Computed properties of MoRu3Al2 (Cmmm)

MoRu3Al2 was built from TiRu3Al2 (Cmmm; itself made from RuAl by substitution) by replacing Ti by Mo.

We optimised the atoms and lattice with plane-wave r2SCAN, keeping the symmetry. For comparison we relaxed it with the hybrid HSE06.

Computing times, on virtual CPUs of a shared AMD EPYC server
Method | k-points | One run
r2SCAN | 9×9×11 | 66 s on 1 CPU
r2SCAN+SOC | 9×9×11 | 2 min on 4 CPUs
HSEsol | 7×7×9 | 49 s on 4 CPUs
HSE06 | 7×7×9 | 49 s on 4 CPUs
One run is the wall time to compute the 6-atom cell from scratch, at fixed geometry with those k-points, plus any analysis of its bands, orbitals and charges, which differs between methods.

The plasma energy is the unscreened one, from the bands' slopes on the Fermi surface, which was sampled on a fine grid of its own, and not on the k-mesh. It is not the plasmon's energy, which is shifted by transitions between bands. Among metals that have been measured, Drude fits to optical data mostly come within 10% of such values for simple and noble metals. They are up to about 40% lower for transition metals and their compounds, and lower still for strongly correlated ones. The mean over directions is a root mean square. The resistivity is only the part that phonons cause in a perfect, ordered crystal, by the Boltzmann equation with harmonic phonons and no thermal expansion. In tests, half of 74 compounds measured 1.1 to 2 times r2SCAN's value, or 1.2 to 2.1 times PBEsol's, in part from their defects. A quarter measured more, carbides often several times as much, and a few about a third less than was computed. The mean over directions is the inverse of the mean conductivity, and is near a polycrystal's value. HSE06 tends to make a metal's bands too wide and its moments too large, so a GGA is often nearer to measurement.

The crystal is orthorhombic (Cmmm). Its primitive cell in extended XYZ format, in Å:
6
Lattice="2.1411 -6.385 0 2.1411 6.385 0 0 0 3.0293" pbc="T T T"
Al 2.141 -4.249 0
Al 2.141 4.249 0
Mo 2.141 0 0
Ru 2.141 -2.118 1.515
Ru 0 0 1.515
Ru 2.141 2.118 1.515

Property | r2SCAN | HSE06
Formation energy (eV/atom) | −0.533 | −0.652
Volume per atom (Å³) | 13.80 | 13.65
Resistivity from phonons at 300 K (mean over directions), in μΩ cm | 18.9 | n/a
Drude plasma energy (mean over directions), in eV | 3.70 | n/a

It has no band gap in r2SCAN, and the states at the Fermi level are mainly Ru d and Mo d. It has none in HSEsol or HSE06 either.

At 0 K, r2SCAN finds no imaginary vibration in a supercell of 216 atoms.